Relaxed structures: ZnI2

In a sheet of ZnI2, one I atom in 24 was replaced by S, Se or Br. All runs used one cell of 36 atoms, in which the atoms and the in-plane lattice relaxed.

A sheet of ZnI2, relaxed in r2SCAN:
36
Lattice="-8.3509 12.5268 0 -8.3509 -12.5268 0 0 0 16.2834" pbc="T T F"
I -8.351 -10.439 6.54
I -8.351 -6.263 6.54
I -4.175 -6.263 6.54
I -12.526 -2.088 6.54
I -8.351 -2.088 6.54
I -4.175 -2.088 6.54
I -12.526 2.088 6.54
I -8.351 2.088 6.54
I -4.175 2.088 6.54
I -8.351 6.263 6.54
I -4.175 6.263 6.54
I -8.351 10.439 6.54
Zn -10.439 -6.263 8.142
Zn -6.263 -6.263 8.142
Zn -14.614 -2.088 8.142
Zn -10.439 -2.088 8.142
Zn -6.263 -2.088 8.142
Zn -2.088 -2.088 8.142
Zn -14.614 2.088 8.142
Zn -10.439 2.088 8.142
Zn -6.263 2.088 8.142
Zn -2.088 2.088 8.142
Zn -10.439 6.263 8.142
Zn -6.263 6.263 8.142
I -10.439 -8.351 9.743
I -6.263 -8.351 9.743
I -10.439 -4.176 9.743
I -6.263 -4.176 9.743
I -14.614 0 9.743
I -10.439 0 9.743
I -6.263 0 9.743
I -2.088 0 9.743
I -10.439 4.176 9.743
I -6.263 4.176 9.743
I -10.439 8.351 9.743
I -6.263 8.351 9.743

A sheet of ZnI2, relaxed in PBEsol:
36
Lattice="-8.2345 12.3512 0 -8.2345 -12.3512 0 0 0 16.2834" pbc="T T F"
I -8.234 -10.293 6.539
I -8.234 -6.176 6.539
I -4.117 -6.176 6.539
I -12.352 -2.059 6.539
I -8.234 -2.059 6.539
I -4.117 -2.059 6.539
I -12.352 2.059 6.539
I -8.234 2.059 6.539
I -4.117 2.059 6.539
I -8.234 6.176 6.539
I -4.117 6.176 6.539
I -8.234 10.293 6.539
Zn -10.293 -6.176 8.142
Zn -6.176 -6.176 8.142
Zn -14.41 -2.059 8.142
Zn -10.293 -2.059 8.142
Zn -6.176 -2.059 8.142
Zn -2.059 -2.059 8.142
Zn -14.41 2.059 8.142
Zn -10.293 2.059 8.142
Zn -6.176 2.059 8.142
Zn -2.059 2.059 8.142
Zn -10.293 6.176 8.142
Zn -6.176 6.176 8.142
I -10.293 -8.234 9.745
I -6.176 -8.234 9.745
I -10.293 -4.117 9.745
I -6.176 -4.117 9.745
I -14.41 0 9.745
I -10.293 0 9.745
I -6.176 0 9.745
I -2.059 0 9.745
I -10.293 4.117 9.745
I -6.176 4.117 9.745
I -10.293 8.234 9.745
I -6.176 8.234 9.745

S substituting for I in a sheet of ZnI2, 1 in 24, spin-polarized, relaxed in r2SCAN:
36
Lattice="-8.264 12.4312 0 -8.264 -12.4312 0 0 0 16.2834" pbc="T T F"
I -8.271 -10.314 6.374
I -12.389 -2.117 6.374
I -12.389 2.117 6.374
I -8.271 10.314 6.374
I -8.262 -6.178 6.554
I -4.134 -6.178 6.554
I -8.262 6.178 6.554
I -4.134 6.178 6.554
I -8.251 -2.03 6.691
I -4.145 -2.03 6.691
I -8.251 2.03 6.691
I -4.145 2.03 6.691
Zn -14.462 -1.866 7.997
Zn -14.462 1.866 7.997
Zn -10.445 -2.103 8.122
Zn -1.951 -2.103 8.122
Zn -10.445 2.103 8.122
Zn -1.951 2.103 8.122
Zn -6.198 -6.299 8.181
Zn -10.33 -6.216 8.164
Zn -10.33 6.216 8.164
Zn -6.198 6.299 8.181
Zn -6.198 -2.101 8.338
Zn -6.198 2.101 8.338
S -14.462 0 9.316
I -6.198 -8.462 9.652
I -10.839 0 9.704
I -1.557 0 9.704
I -6.198 8.462 9.652
I -10.29 -8.294 9.775
I -10.37 -4.137 9.775
I -10.37 4.137 9.775
I -10.29 8.294 9.775
I -6.198 -4.245 9.852
I -6.198 0 9.945
I -6.198 4.245 9.852

S substituting for I in a sheet of ZnI2, 1 in 24, spin-polarized, relaxed in PBEsol:
36
Lattice="-8.1352 12.2535 0 -8.1352 -12.2535 0 0 0 16.2834" pbc="T T F"
I -8.133 -10.144 6.344
I -12.205 -2.109 6.344
I -12.205 2.109 6.344
I -8.133 10.144 6.344
I -8.133 -6.072 6.556
I -4.07 -6.072 6.556
I -8.133 6.072 6.556
I -4.07 6.072 6.556
I -8.124 -1.988 6.716
I -4.079 -1.988 6.716
I -8.124 1.988 6.716
I -4.079 1.988 6.716
Zn -14.237 -1.821 7.986
Zn -14.237 1.821 7.986
Zn -10.314 -2.08 8.111
Zn -1.889 -2.08 8.111
Zn -10.314 2.08 8.111
Zn -1.889 2.08 8.111
Zn -6.101 -6.206 8.185
Zn -10.169 -6.127 8.17
Zn -10.169 6.127 8.17
Zn -6.101 6.206 8.185
Zn -6.101 -2.07 8.367
Zn -6.101 2.07 8.367
S -14.237 0 9.327
I -6.101 -8.349 9.64
I -6.101 8.349 9.64
I -10.813 0 9.669
I -1.389 0 9.669
I -10.12 -8.181 9.779
I -10.218 -4.073 9.779
I -10.218 4.073 9.779
I -10.12 8.181 9.779
I -6.101 -4.191 9.87
I -6.101 4.191 9.87
I -6.101 0 9.976

Se substituting for I in a sheet of ZnI2, 1 in 24, spin-polarized, relaxed in r2SCAN:
36
Lattice="-8.2758 12.4741 0 -8.2758 -12.4741 0 0 0 16.2834" pbc="T T F"
I -8.278 -10.35 6.403
I -12.412 -2.124 6.403
I -12.412 2.124 6.403
I -8.278 10.35 6.403
I -8.275 -6.195 6.544
I -4.139 -6.195 6.544
I -8.275 6.195 6.544
I -4.139 6.195 6.544
I -8.266 -2.038 6.663
I -4.148 -2.038 6.663
I -8.266 2.038 6.663
I -4.148 2.038 6.663
Zn -14.483 -1.924 8.037
Zn -14.483 1.924 8.037
Zn -10.443 -2.109 8.121
Zn -1.971 -2.109 8.121
Zn -10.443 2.109 8.121
Zn -1.971 2.109 8.121
Zn -6.207 -6.286 8.166
Zn -10.345 -6.237 8.154
Zn -10.345 6.237 8.154
Zn -6.207 6.286 8.166
Zn -6.207 -2.096 8.302
Zn -6.207 2.096 8.302
Se -14.483 0 9.486
I -6.207 -8.427 9.665
I -10.777 0 9.71
I -1.636 0 9.71
I -6.207 8.427 9.665
I -10.312 -8.32 9.763
I -10.378 -4.154 9.763
I -6.207 -4.228 9.83
I -10.378 4.154 9.763
I -6.207 4.228 9.83
I -10.312 8.32 9.763
I -6.207 0 9.911

Se substituting for I in a sheet of ZnI2, 1 in 24, spin-polarized, relaxed in PBEsol:
36
Lattice="-8.1478 12.2963 0 -8.1478 -12.2963 0 0 0 16.2834" pbc="T T F"
I -8.144 -10.181 6.371
I -12.226 -2.116 6.371
I -12.226 2.116 6.371
I -8.144 10.181 6.371
I -8.147 -6.089 6.545
I -4.074 -6.089 6.545
I -8.147 6.089 6.545
I -4.074 6.089 6.545
I -8.137 -1.995 6.69
I -4.085 -1.995 6.69
I -8.137 1.995 6.69
I -4.085 1.995 6.69
Zn -14.259 -1.884 8.017
Zn -14.259 1.884 8.017
Zn -10.311 -2.087 8.112
Zn -1.911 -2.087 8.112
Zn -10.311 2.087 8.112
Zn -1.911 2.087 8.112
Zn -6.111 -6.192 8.171
Zn -10.185 -6.148 8.159
Zn -10.185 6.148 8.159
Zn -6.111 6.192 8.171
Zn -6.111 -2.065 8.336
Zn -6.111 2.065 8.336
Se -14.259 0 9.482
I -6.111 -8.317 9.65
I -10.741 0 9.682
I -1.481 0 9.682
I -6.111 8.317 9.65
I -10.143 -8.205 9.767
I -10.226 -4.091 9.767
I -10.226 4.091 9.767
I -10.143 8.205 9.767
I -6.111 -4.177 9.85
I -6.111 0 9.947
I -6.111 4.177 9.85

Br substituting for I in a sheet of ZnI2, 1 in 24, relaxed in r2SCAN:
36
Lattice="-8.3361 12.465 0 -8.3361 -12.465 0 0 0 16.2834" pbc="T T F"
I -8.359 -10.39 6.488
I -12.482 -2.075 6.488
I -12.482 2.075 6.488
I -8.359 10.39 6.488
I -8.333 -6.237 6.557
I -4.171 -6.237 6.557
I -8.326 -2.075 6.586
I -4.178 -2.075 6.586
I -8.326 2.075 6.586
I -4.178 2.075 6.586
I -8.333 6.237 6.557
I -4.171 6.237 6.557
Zn -14.588 -2.018 8.051
Zn -14.588 2.018 8.051
Zn -6.252 -6.284 8.167
Zn -10.42 -6.233 8.156
Zn -10.44 -2.076 8.15
Zn -6.252 -2.094 8.204
Zn -2.065 -2.076 8.15
Zn -10.44 2.076 8.15
Zn -6.252 2.094 8.204
Zn -2.065 2.076 8.15
Zn -10.42 6.233 8.156
Zn -6.252 6.284 8.167
Br -14.588 0 9.44
I -6.252 -8.415 9.72
I -6.252 8.415 9.72
I -10.408 -8.313 9.762
I -10.432 -4.152 9.762
I -6.252 -4.203 9.784
I -10.508 0 9.761
I -6.252 0 9.805
I -1.996 0 9.761
I -10.432 4.152 9.762
I -6.252 4.203 9.784
I -10.408 8.313 9.762

Br substituting for I in a sheet of ZnI2, 1 in 24, relaxed in PBEsol:
36
Lattice="-8.2227 12.2911 0 -8.2227 -12.2911 0 0 0 16.2834" pbc="T T F"
I -8.244 -10.245 6.494
I -12.313 -2.046 6.494
I -12.313 2.046 6.494
I -8.244 10.245 6.494
I -8.22 -6.151 6.555
I -4.114 -6.151 6.555
I -8.214 -2.047 6.578
I -4.12 -2.047 6.578
I -8.214 2.047 6.578
I -4.12 2.047 6.578
I -8.22 6.151 6.555
I -4.114 6.151 6.555
Zn -14.39 -1.989 8.062
Zn -10.295 -2.047 8.149
Zn -2.04 -2.047 8.149
Zn -14.39 1.989 8.062
Zn -10.295 2.047 8.149
Zn -2.04 2.047 8.149
Zn -6.167 -6.196 8.165
Zn -10.278 -6.146 8.155
Zn -6.167 -2.065 8.196
Zn -6.167 2.065 8.196
Zn -10.278 6.146 8.155
Zn -6.167 6.196 8.165
Br -14.39 0 9.464
I -6.167 -8.293 9.725
I -6.167 8.293 9.725
I -10.268 -8.197 9.762
I -10.289 -4.094 9.762
I -6.167 -4.142 9.779
I -10.355 0 9.76
I -6.167 0 9.796
I -1.979 0 9.76
I -10.289 4.094 9.762
I -6.167 4.142 9.779
I -10.268 8.197 9.762
